Relaxed structures from a DFT study of Sb on Sn's site in SnO (P4/nmm)

They can include metastable forms and reference structures, such as a clean host or a free molecule. Learned potentials proposed many of the starting structures, and made any amorphous part.

A periodic cell (24 O, 1 Sb and 23 Sn atoms, charge +1), relaxed in r2SCAN+rVV10:
48
Lattice="7.5891 -3.7946 4.7668 3.7946 7.5891 -4.7668 -3.7946 7.5891 4.7668" pbc="T T T"
Sn 2.87 2.861 -1.172
Sn 6.607 6.637 -1.134
Sn 2.85 6.66 -1.135
Sn 2.847 10.424 -1.131
O 2.798 0.94 0.032
O 0.959 2.795 0.026
O 4.727 2.819 -0.003
O 8.549 2.877 -0.013
O 2.831 4.739 -0.027
O 6.612 4.743 0.007
O 4.725 6.641 0.04
O 0.959 6.65 -0.002
O 2.853 8.544 0.032
O 6.63 8.53 0.019
O 0.949 10.427 0.001
O 4.739 10.445 0.026
Sb 0.947 0.949 1.025
Sn 4.782 0.949 1.166
Sn 4.724 4.734 1.165
Sn 0.958 4.772 1.159
Sn 8.507 4.751 1.162
Sn 0.942 8.539 1.16
Sn 4.742 8.544 1.186
Sn 0.944 12.313 1.157
Sn 6.617 -0.923 3.598
Sn 2.833 2.838 3.626
Sn 6.643 2.849 3.611
Sn -0.922 6.62 3.598
Sn 6.64 6.626 3.608
Sn 2.866 6.651 3.609
Sn 2.84 10.437 3.612
Sn 6.615 10.418 3.587
O 4.734 -0.963 4.739
O 6.663 8.548 4.737
O 6.689 -2.834 4.79
O 6.666 0.939 4.763
O 4.736 2.831 4.752
O -0.963 4.75 4.758
O 2.846 4.743 4.75
O 6.637 4.733 4.765
O 4.756 6.646 4.775
O -2.849 6.695 4.788
O 0.952 6.667 4.751
O 2.873 8.55 4.776
Sn 4.743 0.943 5.909
Sn 4.745 4.739 5.913
Sn 0.957 4.758 5.913
Sn 4.767 8.549 5.911

A periodic cell (24 O, 1 Sb and 23 Sn atoms, charge -1), relaxed in r2SCAN+rVV10:
48
Lattice="7.5891 -3.7946 4.7668 3.7946 7.5891 -4.7668 -3.7946 7.5891 4.7668" pbc="T T T"
Sn 2.81 6.631 -1.217
Sn 6.655 6.65 -1.226
Sn 2.817 10.44 -1.212
Sn 2.841 2.829 -1.102
O 4.727 6.645 -0.085
O 4.77 2.936 0.008
O 6.677 4.787 -0.024
O 0.944 6.674 0.006
O 2.835 8.548 -0.031
O 0.939 10.422 -0.011
O 2.818 12.32 0.044
O 2.808 4.749 0.051
O 0.956 2.722 0.169
Sn 4.757 0.945 1.112
Sn 4.748 4.79 1.147
Sn 8.546 4.773 1.124
Sn 0.95 8.548 1.133
Sn 4.743 8.547 1.072
Sn 0.962 4.758 1.212
Sn 0.966 12.32 1.208
Sb 0.76 0.94 1.398
Sn 2.88 2.835 3.533
Sn 6.702 -0.956 3.597
Sn 6.665 2.828 3.59
Sn 2.859 6.625 3.612
Sn 6.633 6.67 3.608
Sn 6.672 10.434 3.618
Sn 2.839 10.456 3.601
Sn -0.941 6.642 3.652
O -0.697 8.527 4.58
O 6.661 -2.849 4.728
O 4.782 -0.92 4.691
O 2.85 0.943 4.707
O 4.784 2.792 4.73
O 0.961 2.852 4.666
O 2.916 4.7 4.747
O 6.62 4.751 4.713
O 2.821 8.549 4.728
O 4.751 10.442 4.745
O 6.726 0.931 4.756
O 0.998 6.543 4.77
O 4.752 6.676 4.785
O 6.676 8.562 4.8
O -2.833 6.751 4.924
Sn 4.759 0.934 5.898
Sn 0.972 4.696 5.912
Sn 4.77 4.728 5.899
Sn 4.74 8.565 5.956

A periodic cell (24 O, 1 Sb and 23 Sn atoms, charge -3), relaxed in r2SCAN+rVV10:
48
Lattice="7.5891 -3.7946 4.7668 3.7946 7.5891 -4.7668 -3.7946 7.5891 4.7668" pbc="T T T"
Sn 6.7 6.684 -1.294
Sn 2.857 10.473 -1.27
Sn 2.862 6.568 -1.249
Sn 2.781 2.827 -1.092
O 10.189 4.687 -0.292
O 0.876 3.046 -0.215
O 0.901 14.04 -0.237
O 4.815 6.617 -0.116
O 2.869 8.497 -0.143
O 2.897 4.733 0.048
O 0.946 6.628 0.002
O 1.016 10.464 0.01
O 4.736 2.814 0.082
O 6.703 4.655 0.07
O 2.687 0.979 0.224
O 8.594 6.694 0.176
Sn 4.78 8.527 1.034
Sn 0.911 4.704 1.107
Sn 8.631 4.726 1.125
Sn 1.034 8.549 1.122
Sn 0.986 12.399 1.104
Sn 4.801 4.767 1.187
Sn 4.719 0.958 1.262
Sb 1.209 0.915 1.799
Sn 2.812 2.807 3.409
Sn 6.569 -0.972 3.608
Sn 6.618 2.888 3.645
Sn 6.677 6.648 3.615
Sn -1.01 6.709 3.642
Sn 6.6 10.393 3.568
Sn 2.764 6.638 3.656
Sn 2.84 10.407 3.693
O 2.921 0.991 4.745
O 6.576 1.027 4.748
O 0.955 2.829 4.666
O -0.88 4.776 4.709
O 4.737 6.627 4.691
O 4.785 2.953 4.824
O 2.791 4.843 4.839
O 6.698 4.804 4.799
O 0.872 6.72 4.85
O 2.805 8.492 4.842
O 6.627 8.453 4.827
O 4.731 10.293 4.809
Sn 0.935 4.722 5.94
Sn 4.707 4.784 5.915
Sn 4.749 1.012 5.953
Sn 4.753 8.476 5.95

A periodic cell (24 O, 1 Sb and 23 Sn atoms, charge -2, atomic moments summing to 0.5 μB), relaxed in r2SCAN+rVV10:
48
Lattice="7.5891 -3.7946 4.7668 3.7946 7.5891 -4.7668 -3.7946 7.5891 4.7668" pbc="T T T"
Sn 2.85 6.604 -1.307
Sn 2.903 2.92 -1.189
Sn 6.695 6.636 -1.237
Sn 2.781 10.409 -1.22
O 0.991 3.072 -0.3
O 4.786 6.661 -0.098
O 8.532 2.849 0.006
O 6.684 4.766 -0.045
O 0.851 6.592 0.037
O 8.524 6.621 0.049
O 2.792 8.481 -0.035
O 2.827 12.295 -0.024
O 4.828 2.95 0.057
O 2.933 4.777 0.118
O 0.938 10.432 0.063
O 10.503 4.763 0.165
Sn 4.746 8.532 1.034
Sn 4.704 0.988 1.099
Sn 0.965 4.67 1.098
Sn 0.937 8.486 1.135
Sn 4.788 4.811 1.167
Sn 8.512 4.759 1.182
Sn 1.003 12.344 1.202
Sb 0.754 0.779 1.651
Sn 2.893 2.865 3.513
Sn 6.679 -0.964 3.609
Sn 6.639 2.81 3.6
Sn 2.82 6.637 3.604
Sn -0.948 6.7 3.621
Sn 6.671 6.693 3.619
Sn 2.843 10.447 3.612
Sn 6.715 10.487 3.704
O -0.679 8.607 4.493
O 0.933 2.808 4.618
O 6.56 0.908 4.739
O 2.884 0.974 4.673
O 6.646 4.77 4.689
O 4.758 6.681 4.715
O 2.795 8.528 4.722
O 4.782 2.873 4.773
O 2.875 4.733 4.761
O 0.946 6.561 4.778
O 6.687 8.594 4.833
O -2.778 6.737 4.883
Sn 4.737 0.948 5.913
Sn 0.933 4.691 5.877
Sn 4.781 4.773 5.878
Sn 4.736 8.555 5.968

A periodic cell (50 O, 1 Sb and 49 Sn atoms, charge +1), relaxed in r2SCAN+rVV10:
100
Lattice="0 -11.3837 4.7668 -7.5891 3.7946 9.5336 -11.3837 3.7946 -4.7668" pbc="T T T"
Sn -8.548 -0.941 -1.15
Sn -12.328 -0.939 -1.149
Sn -12.334 2.858 -1.126
Sn -8.548 2.861 -1.128
O -10.435 -4.802 0.021
O -12.31 -2.862 -0.01
O -8.566 -2.858 -0.005
O -4.745 -2.844 0.015
O -6.664 -0.955 0.011
O -10.438 -0.943 0.021
O -2.84 -0.928 -0.011
O -4.762 0.95 0.014
O -12.331 0.96 -0.002
O -8.547 0.961 -0.004
O -14.229 2.851 0.004
O -10.439 2.86 0.024
Sb -10.435 -6.642 1.009
Sn -2.837 -2.841 1.15
Sn -6.609 -6.639 1.173
Sn -10.439 -2.821 1.18
Sn -6.649 -2.849 1.155
Sn -14.227 0.948 1.155
Sn -2.882 0.949 1.173
Sn -10.439 0.963 1.164
Sn -6.66 0.954 1.161
Sn -14.236 4.744 1.16
Sn -4.756 -8.54 3.616
Sn -0.978 -8.518 3.593
Sn -12.33 -4.748 3.637
Sn -8.543 -4.749 3.639
Sn -4.736 -4.746 3.626
Sn -8.541 -0.952 3.622
Sn -4.746 -0.951 3.627
Sn -12.334 -0.95 3.624
Sn -16.129 2.836 3.616
Sn -8.543 2.85 3.621
Sn -12.342 2.852 3.625
O -0.897 -10.434 4.794
O -2.839 -8.561 4.757
O -6.651 -8.531 4.768
O -12.335 -6.637 4.798
O -8.545 -6.636 4.801
O -4.732 -6.649 4.774
O -2.831 -4.753 4.774
O -14.225 -4.748 4.766
O -10.438 -4.748 4.794
O -6.641 -4.748 4.762
O -12.33 -2.855 4.77
O -8.54 -2.856 4.771
O -4.74 -2.851 4.772
O -14.225 -0.952 4.777
O -10.438 -0.95 4.776
O -6.644 -0.952 4.773
O -16.125 0.944 4.771
O -8.541 0.948 4.768
O -4.745 0.947 4.772
O -12.339 0.95 4.772
O -10.443 2.848 4.77
O -6.638 2.843 4.763
O -14.244 2.856 4.782
O -16.149 4.76 4.759
O -12.345 4.753 4.782
O -18.024 6.699 4.785
Sn -6.636 -6.637 5.93
Sn -2.841 -6.646 5.924
Sn -14.228 -2.851 5.916
Sn -6.639 -2.851 5.925
Sn -10.435 -2.846 5.934
Sn -14.231 0.948 5.922
Sn -10.439 0.95 5.916
Sn -6.644 0.949 5.917
Sn -18.021 4.721 5.943
Sn -14.237 4.75 5.927
Sn -10.44 -6.635 5.958
Sn -4.743 -8.54 8.383
Sn -16.096 -4.766 8.358
Sn -8.536 -4.753 8.389
Sn -12.318 -4.742 8.387
Sn -4.738 -4.748 8.388
Sn -8.527 -0.959 8.379
Sn -16.099 -0.923 8.365
Sn -12.318 -0.946 8.389
Sn -12.354 2.846 8.391
Sn -8.566 2.822 8.359
O -8.539 -6.644 9.548
O -4.737 -6.647 9.534
O -14.239 -4.72 9.529
O -10.432 -4.747 9.546
O -6.635 -4.749 9.534
O -8.532 -2.851 9.536
O -14.239 -0.968 9.529
O -10.417 -0.94 9.541
O -8.511 0.965 9.525
O -16.179 -2.847 9.56
O -12.318 -2.841 9.551
O -6.638 -0.954 9.553
Sn -10.439 -6.643 10.691
Sn -6.634 -6.647 10.684
Sn -6.637 -2.86 10.688
Sn -10.42 -2.845 10.689

A periodic cell (24 O, 1 Sb and 23 Sn atoms, charge +1), relaxed in HSE06:
48
Lattice="7.5891 -3.7946 4.7668 3.7946 7.5891 -4.7668 -3.7946 7.5891 4.7668" pbc="T T T"
Sn 2.872 2.865 -1.161
Sn 6.611 6.636 -1.117
Sn 2.848 6.658 -1.123
Sn 2.847 10.428 -1.119
O 2.786 0.941 0.025
O 0.96 2.787 0.024
O 4.726 2.817 -0.006
O 8.553 2.877 -0.011
O 2.828 4.737 -0.026
O 6.616 4.741 0.009
O 0.959 6.649 0
O 4.724 6.641 0.037
O 2.852 8.547 0.027
O 6.628 8.527 0.022
O 0.949 10.426 0
O 4.739 10.445 0.026
Sb 0.951 0.952 1.003
Sn 4.726 4.737 1.147
Sn 0.956 4.772 1.145
Sn 0.945 8.539 1.147
Sn 0.946 12.311 1.14
Sn 4.775 0.949 1.152
Sn 8.51 4.747 1.152
Sn 4.739 8.543 1.171
Sn 6.615 -0.921 3.606
Sn 2.838 2.838 3.646
Sn 6.641 2.848 3.625
Sn -0.919 6.619 3.605
Sn 2.866 6.65 3.627
Sn 6.638 6.627 3.624
Sn 2.843 10.435 3.626
Sn 6.611 10.416 3.601
O 4.741 -0.966 4.743
O 6.66 8.552 4.741
O 6.702 -2.832 4.79
O 6.664 0.935 4.762
O 4.739 2.829 4.756
O 2.846 4.744 4.753
O 6.638 4.733 4.765
O -0.965 4.757 4.757
O 4.756 6.647 4.776
O -2.848 6.705 4.788
O 0.948 6.666 4.751
O 2.867 8.551 4.778
Sn 4.74 0.946 5.901
Sn 4.746 4.74 5.9
Sn 0.958 4.754 5.901
Sn 4.76 8.548 5.901

A periodic cell (24 O, 1 Sb and 23 Sn atoms, net moment 1 μB), relaxed in HSE06:
48
Lattice="7.5891 -3.7946 4.7668 3.7946 7.5891 -4.7668 -3.7946 7.5891 4.7668" pbc="T T T"
Sn 2.865 2.86 -1.166
Sn 2.845 6.646 -1.137
Sn 6.607 6.627 -1.132
Sn 2.845 10.426 -1.132
O 2.784 0.939 0.025
O 0.959 2.793 0.036
O 4.725 2.82 -0.005
O 8.557 2.877 -0.013
O 2.829 4.735 -0.018
O 6.619 4.737 0.01
O 4.725 6.637 0.032
O 0.96 6.653 0
O 2.858 8.545 0.015
O 6.628 8.526 0.009
O 0.951 10.427 -0.006
O 4.742 10.449 0.021
Sb 0.951 0.955 1.018
Sn 4.774 0.956 1.162
Sn 4.728 4.742 1.162
Sn 0.956 4.778 1.162
Sn 8.512 4.753 1.157
Sn 0.951 8.545 1.152
Sn 4.742 8.546 1.171
Sn 0.947 12.316 1.155
Sn 6.615 -0.927 3.596
Sn 2.835 2.837 3.631
Sn 6.637 2.841 3.62
Sn -0.929 6.617 3.597
Sn 2.862 6.646 3.62
Sn 6.634 6.622 3.615
Sn 2.84 10.429 3.619
Sn 6.612 10.411 3.591
O 4.74 -0.965 4.737
O 6.664 8.548 4.742
O 6.706 -2.831 4.781
O 6.666 0.936 4.767
O 4.736 2.83 4.759
O 2.85 4.746 4.755
O 6.639 4.731 4.768
O -0.964 4.754 4.755
O -2.848 6.701 4.794
O 0.947 6.668 4.751
O 4.758 6.651 4.778
O 2.87 8.55 4.782
Sn 4.738 0.948 5.908
Sn 4.746 4.747 5.914
Sn 0.955 4.761 5.911
Sn 4.765 8.554 5.917

A periodic cell (24 O, 1 Sb and 23 Sn atoms, charge -1), relaxed in HSE06:
48
Lattice="7.5891 -3.7946 4.7668 3.7946 7.5891 -4.7668 -3.7946 7.5891 4.7668" pbc="T T T"
Sn 2.802 6.634 -1.2
Sn 6.663 6.655 -1.227
Sn 2.809 10.444 -1.196
Sn 2.841 2.834 -1.089
O 4.725 6.65 -0.099
O 4.778 2.954 0.008
O 6.686 4.796 -0.027
O 0.94 6.678 0.012
O 2.83 8.553 -0.036
O 0.932 10.421 -0.005
O 2.799 4.741 0.071
O 2.809 12.332 0.059
O 0.951 2.712 0.189
O 0.952 14.35 0.171
Sn 4.754 0.944 1.091
Sn 4.751 4.798 1.126
Sn 8.552 4.772 1.109
Sn 0.954 8.546 1.12
Sn 4.743 8.548 1.055
Sn 0.96 4.757 1.207
Sn 0.963 12.326 1.199
Sb 0.755 0.939 1.425
Sn 2.884 2.834 3.541
Sn 6.719 -0.959 3.626
Sn 6.667 2.82 3.61
Sn 2.859 6.616 3.626
Sn 6.632 6.664 3.628
Sn 6.676 10.44 3.644
Sn 2.843 10.462 3.622
Sn -0.948 6.648 3.662
O -0.633 8.532 4.523
O 6.624 -2.85 4.696
O 4.787 -0.91 4.692
O 2.844 0.945 4.694
O 4.791 2.787 4.73
O 0.956 2.851 4.655
O 6.618 4.746 4.718
O 2.813 8.544 4.724
O 6.73 0.932 4.767
O 2.922 4.696 4.75
O 0.998 6.529 4.761
O 4.749 6.668 4.784
O 6.677 8.558 4.803
O 4.748 10.43 4.752
Sn 4.75 0.935 5.877
Sn 0.972 4.694 5.888
Sn 4.769 4.721 5.888
Sn 4.741 8.554 5.93

A periodic cell (24 O, 1 Sb and 23 Sn atoms, charge -3), relaxed in HSE06:
48
Lattice="7.5891 -3.7946 4.7668 3.7946 7.5891 -4.7668 -3.7946 7.5891 4.7668" pbc="T T T"
Sn 6.637 6.749 -1.346
Sn 2.849 6.548 -1.215
Sn 2.857 10.472 -1.247
Sn 2.761 2.835 -1.082
O 10.154 4.675 -0.351
O 0.845 3.109 -0.262
O 0.897 14.01 -0.252
O 4.84 6.605 -0.131
O 2.888 8.467 -0.134
O 0.952 6.612 0.006
O 1.077 10.464 0.028
O 4.732 2.796 0.08
O 6.722 4.556 0.12
O 2.911 4.727 0.055
O 2.646 1.012 0.215
O 8.663 6.691 0.245
Sn 4.793 8.513 1.018
Sn 0.885 4.715 1.084
Sn 8.634 4.73 1.106
Sn 1.044 8.542 1.124
Sn 1.002 12.381 1.086
Sn 4.725 0.976 1.249
Sn 4.829 4.746 1.166
Sb 1.161 0.914 1.725
Sn 2.745 2.752 3.365
Sn 6.519 -0.952 3.615
Sn 6.705 6.634 3.632
Sn -1.015 6.725 3.644
Sn 6.595 10.378 3.556
Sn 6.59 2.911 3.686
Sn 2.752 6.647 3.689
Sn 2.864 10.381 3.72
O 4.754 6.622 4.647
O 2.943 0.994 4.704
O 0.96 2.812 4.661
O -0.863 4.785 4.666
O 6.548 1.068 4.775
O 6.742 4.83 4.812
O 4.78 10.223 4.782
O 4.823 3.005 4.889
O 2.761 4.951 4.927
O 0.818 6.767 4.866
O 6.669 8.397 4.85
O 2.805 8.476 4.888
Sn 0.911 4.737 5.927
Sn 4.69 4.816 5.915
Sn 4.784 8.447 5.935
Sn 4.75 1.018 5.951

A periodic cell (24 O, 1 Sb and 23 Sn atoms, charge -2, net moment 1 μB), relaxed in HSE06:
48
Lattice="7.5891 -3.7946 4.7668 3.7946 7.5891 -4.7668 -3.7946 7.5891 4.7668" pbc="T T T"
Sn 2.859 6.602 -1.301
Sn 2.9 2.931 -1.182
Sn 6.7 6.634 -1.217
Sn 2.792 10.414 -1.206
O 0.981 3.121 -0.332
O 4.791 6.658 -0.105
O 8.535 2.839 0.011
O 6.692 4.762 -0.043
O 2.789 8.477 -0.047
O 2.83 12.294 -0.016
O 4.842 2.954 0.059
O 2.939 4.76 0.147
O 0.822 6.588 0.069
O 8.514 6.614 0.071
O 0.942 10.435 0.057
O 10.485 4.758 0.16
Sn 4.74 8.522 1.02
Sn 4.714 0.994 1.082
Sn 0.967 4.675 1.093
Sn 0.94 8.486 1.121
Sn 4.793 4.812 1.156
Sn 8.508 4.754 1.177
Sn 1.01 12.341 1.185
Sb 0.749 0.778 1.642
Sn 2.893 2.867 3.531
Sn 6.668 -0.967 3.625
Sn 6.642 2.808 3.626
Sn 2.817 6.635 3.614
Sn -0.948 6.708 3.628
Sn 6.672 6.693 3.632
Sn 2.848 10.447 3.63
Sn 6.721 10.493 3.716
O -0.652 8.616 4.474
O 0.935 2.803 4.621
O 6.536 0.902 4.739
O 2.878 0.976 4.666
O 6.644 4.777 4.694
O 4.757 6.675 4.708
O 2.796 8.522 4.717
O 4.78 2.879 4.776
O 2.875 4.736 4.76
O 0.944 6.556 4.774
O 6.692 8.596 4.832
O -2.779 6.723 4.868
Sn 4.728 0.948 5.901
Sn 0.933 4.696 5.866
Sn 4.777 4.771 5.861
Sn 4.742 8.549 5.939

A periodic cell (24 O, 1 Sb and 23 Sn atoms, charge +1), relaxed in DD-RSH-CAM:
48
Lattice="7.5891 -3.7946 4.7668 3.7946 7.5891 -4.7668 -3.7946 7.5891 4.7668" pbc="T T T"
Sn 2.873 2.867 -1.144
Sn 6.613 6.636 -1.099
Sn 2.847 6.656 -1.105
Sn 2.846 10.429 -1.101
O 2.779 0.941 0.024
O 0.959 2.78 0.022
O 4.726 2.819 -0.005
O 8.554 2.875 -0.011
O 2.828 4.736 -0.023
O 6.617 4.742 0.01
O 0.959 6.648 0.001
O 4.725 6.641 0.035
O 2.851 8.546 0.025
O 6.628 8.527 0.021
O 0.95 10.428 0.002
O 4.74 10.444 0.024
Sb 0.952 0.952 0.99
Sn 4.773 0.95 1.132
Sn 4.729 4.74 1.13
Sn 8.513 4.746 1.133
Sn 0.955 4.769 1.126
Sn 0.946 8.539 1.13
Sn 0.946 12.315 1.121
Sn 4.738 8.543 1.153
Sn 6.613 -0.921 3.622
Sn 6.641 2.848 3.643
Sn -0.918 6.618 3.621
Sn 2.865 6.648 3.644
Sn 6.639 6.627 3.642
Sn 2.843 10.435 3.644
Sn 6.61 10.415 3.618
Sn 2.839 2.838 3.664
O 4.741 -0.965 4.745
O 6.659 8.553 4.742
O 6.709 -2.832 4.789
O 6.663 0.934 4.762
O 4.739 2.829 4.757
O 2.846 4.743 4.754
O 6.639 4.733 4.765
O -0.964 4.757 4.757
O 4.756 6.647 4.774
O -2.848 6.712 4.787
O 0.947 6.665 4.752
O 2.865 8.55 4.777
Sn 4.739 0.948 5.884
Sn 4.747 4.741 5.881
Sn 0.959 4.751 5.884
Sn 4.758 8.546 5.883

A periodic cell (24 O, 1 Sb and 23 Sn atoms, net moment 1 μB), relaxed in DD-RSH-CAM:
48
Lattice="7.5891 -3.7946 4.7668 3.7946 7.5891 -4.7668 -3.7946 7.5891 4.7668" pbc="T T T"
Sn 2.866 2.862 -1.148
Sn 2.844 6.644 -1.117
Sn 6.609 6.628 -1.113
Sn 2.844 10.427 -1.114
O 2.777 0.94 0.024
O 0.96 2.786 0.034
O 4.725 2.821 -0.005
O 8.557 2.876 -0.013
O 2.83 4.734 -0.015
O 6.62 4.737 0.01
O 4.726 6.637 0.03
O 0.961 6.652 0.001
O 2.857 8.544 0.014
O 6.627 8.527 0.009
O 0.951 10.428 -0.005
O 4.742 10.448 0.019
Sb 0.951 0.955 1.002
Sn 4.772 0.956 1.142
Sn 4.73 4.744 1.144
Sn 0.954 4.775 1.143
Sn 8.513 4.752 1.139
Sn 0.951 8.546 1.133
Sn 0.947 12.319 1.135
Sn 4.741 8.547 1.153
Sn 6.613 -0.927 3.614
Sn 2.836 2.838 3.65
Sn 6.637 2.841 3.638
Sn -0.927 6.617 3.615
Sn 2.861 6.645 3.639
Sn 6.636 6.623 3.634
Sn 2.84 10.429 3.637
Sn 6.611 10.41 3.609
O 4.74 -0.964 4.74
O 6.662 8.549 4.744
O 6.712 -2.831 4.781
O 6.665 0.935 4.767
O 4.736 2.83 4.758
O 2.849 4.746 4.756
O 6.639 4.731 4.767
O -0.965 4.754 4.756
O -2.847 6.708 4.793
O 0.947 6.667 4.752
O 4.758 6.65 4.776
O 2.868 8.55 4.781
Sn 4.738 0.95 5.891
Sn 4.747 4.747 5.894
Sn 0.955 4.758 5.893
Sn 4.762 8.552 5.898

A periodic cell (24 O, 1 Sb and 23 Sn atoms, charge -1), relaxed in DD-RSH-CAM:
48
Lattice="7.5891 -3.7946 4.7668 3.7946 7.5891 -4.7668 -3.7946 7.5891 4.7668" pbc="T T T"
Sn 2.806 6.635 -1.182
Sn 6.662 6.656 -1.203
Sn 2.81 10.442 -1.178
Sn 2.851 2.821 -1.071
O 4.724 6.65 -0.094
O 4.785 2.953 0.008
O 6.683 4.797 -0.03
O 0.943 6.677 0.009
O 2.83 8.552 -0.036
O 0.935 10.418 -0.002
O 2.801 4.737 0.063
O 2.811 12.337 0.051
O 0.947 2.706 0.172
Sn 4.742 8.548 1.041
Sn 4.773 0.944 1.081
Sn 4.749 4.794 1.108
Sn 8.537 4.773 1.102
Sn 0.956 8.544 1.105
Sn 0.961 4.755 1.182
Sn 0.965 12.33 1.174
Sb 0.736 0.941 1.393
Sn 6.706 -0.962 3.639
Sn 2.88 2.835 3.561
Sn 6.667 2.822 3.627
Sn 2.86 6.616 3.64
Sn 6.635 6.66 3.647
Sn 2.845 10.461 3.638
Sn -0.938 6.659 3.68
Sn 6.665 10.443 3.658
O -0.614 8.532 4.537
O 6.62 -2.85 4.716
O 4.783 -0.911 4.702
O 2.843 0.946 4.696
O 4.789 2.787 4.727
O 0.955 2.851 4.663
O 2.92 4.695 4.745
O 6.618 4.745 4.725
O 2.82 8.543 4.723
O 6.727 0.931 4.763
O 1.006 6.53 4.761
O 4.75 6.666 4.782
O 6.675 8.558 4.799
O 4.745 10.433 4.759
O -2.848 6.768 4.922
Sn 4.75 0.939 5.863
Sn 0.969 4.699 5.872
Sn 4.765 4.721 5.87
Sn 4.744 8.552 5.916

A periodic cell (24 O, 1 Sb and 23 Sn atoms, charge -3), relaxed in DD-RSH-CAM:
48
Lattice="7.5891 -3.7946 4.7668 3.7946 7.5891 -4.7668 -3.7946 7.5891 4.7668" pbc="T T T"
Sn 6.615 6.775 -1.364
Sn 2.847 6.555 -1.188
Sn 2.853 10.473 -1.22
Sn 2.755 2.839 -1.062
O 10.132 4.672 -0.351
O 0.848 3.124 -0.257
O 0.898 13.99 -0.252
O 4.846 6.615 -0.138
O 2.883 8.472 -0.12
O 2.92 4.736 0.042
O 0.956 6.615 0.004
O 1.08 10.466 0.025
O 4.73 2.784 0.085
O 6.722 4.523 0.131
O 2.645 1.009 0.206
Sn 4.791 8.516 1.003
Sn 0.881 4.731 1.067
Sn 4.83 4.738 1.142
Sn 8.622 4.743 1.097
Sn 1.041 8.543 1.112
Sn 0.996 12.367 1.066
Sn 4.725 0.971 1.235
Sb 1.155 0.925 1.682
Sn 2.72 2.728 3.358
Sn 6.525 -0.959 3.63
Sn 6.699 6.631 3.644
Sn 6.596 10.382 3.58
Sn 6.587 2.916 3.701
Sn -1.017 6.709 3.662
Sn 2.757 6.654 3.709
Sn 2.864 10.369 3.735
O 2.944 0.993 4.692
O 0.964 2.811 4.659
O -0.852 4.775 4.668
O 4.758 6.625 4.652
O 6.558 1.079 4.779
O 6.749 4.835 4.807
O 4.781 10.203 4.772
O 4.843 3.012 4.896
O 2.76 4.981 4.947
O 0.812 6.766 4.867
O 6.669 8.382 4.854
O 2.801 8.472 4.902
O 4.898 -0.893 5.017
Sn 4.756 1.022 5.927
Sn 0.914 4.744 5.921
Sn 4.686 4.816 5.902
Sn 4.793 8.446 5.927

A periodic cell (24 O, 1 Sb and 23 Sn atoms, charge -2, net moment 1 μB), relaxed in DD-RSH-CAM:
48
Lattice="7.5891 -3.7946 4.7668 3.7946 7.5891 -4.7668 -3.7946 7.5891 4.7668" pbc="T T T"
Sn 2.888 6.616 -1.293
Sn 2.901 2.93 -1.158
Sn 6.707 6.634 -1.196
Sn 2.792 10.414 -1.188
O 0.979 3.146 -0.339
O 4.801 6.653 -0.1
O 8.53 2.837 0.021
O 6.699 4.767 -0.04
O 2.791 8.473 -0.045
O 2.832 12.287 -0.01
O 4.859 2.954 0.06
O 2.949 4.757 0.146
O 0.81 6.585 0.074
O 8.512 6.621 0.074
O 0.941 10.432 0.052
O 10.488 4.754 0.156
Sn 4.743 8.524 0.999
Sn 4.723 1 1.063
Sn 0.975 4.683 1.074
Sn 4.794 4.8 1.142
Sn 0.938 8.483 1.102
Sn 8.511 4.761 1.157
Sn 1.006 12.336 1.157
Sb 0.738 0.763 1.621
Sn 6.671 -0.949 3.638
Sn 6.634 2.805 3.646
Sn 2.891 2.865 3.557
Sn 2.813 6.633 3.629
Sn -0.942 6.713 3.646
Sn 6.667 6.683 3.648
Sn 2.853 10.453 3.646
Sn 6.71 10.482 3.733
O -0.64 8.616 4.475
O 0.933 2.803 4.622
O 6.521 0.907 4.742
O 2.882 0.976 4.67
O 6.639 4.778 4.7
O 4.751 6.674 4.706
O 2.791 8.521 4.711
O 4.772 2.885 4.777
O 2.872 4.733 4.755
O 0.948 6.551 4.773
O 6.678 8.586 4.835
O -2.789 6.715 4.857
Sn 4.772 4.776 5.842
Sn 4.731 0.948 5.892
Sn 0.93 4.701 5.852
Sn 4.735 8.549 5.924

A periodic cell (24 O and 24 Sn atoms), relaxed in HSE06:
48
Lattice="7.5891 -3.7946 4.7668 3.7946 7.5891 -4.7668 -3.7946 7.5891 4.7668" pbc="T T T"
Sn 2.845 2.861 -1.139
Sn 2.856 6.639 -1.138
Sn 6.657 6.635 -1.139
Sn 2.857 10.427 -1.14
O 2.836 0.981 -0.002
O 0.933 2.875 -0.004
O 4.753 2.853 -0.011
O 6.664 4.73 -0.009
O 2.852 4.754 0.013
O 0.949 6.639 -0.012
O 4.776 6.63 -0.006
O 8.542 6.64 0.015
O 2.867 8.516 0.004
O 0.978 10.423 0.003
O 4.75 10.431 0.008
Sn 0.953 0.963 1.133
Sn 4.744 0.961 1.141
Sn 4.758 4.744 1.138
Sn 8.55 4.738 1.136
Sn 0.947 4.758 1.142
Sn 0.961 8.535 1.14
Sn 4.763 8.533 1.132
Sn 0.972 12.329 1.135
Sn 6.638 -0.939 3.627
Sn 2.849 2.857 3.629
Sn 6.637 2.853 3.624
Sn 2.846 6.646 3.628
Sn 6.658 6.637 3.625
Sn -0.947 6.655 3.632
Sn 2.861 10.431 3.627
Sn 6.658 10.433 3.631
O -0.934 4.743 4.749
O 4.753 6.643 4.749
O 6.65 -2.845 4.755
O 2.868 0.958 4.754
O 6.62 0.966 4.761
O 4.736 2.882 4.767
O 2.828 4.759 4.768
O 6.651 4.751 4.772
O -2.835 6.645 4.776
O 0.939 6.66 4.772
O 2.846 8.538 4.772
O 6.668 8.526 4.768
O 4.769 10.414 4.764
Sn 4.746 0.962 5.91
Sn 0.947 4.753 5.909
Sn 4.748 4.758 5.906
Sn 4.753 8.534 5.904
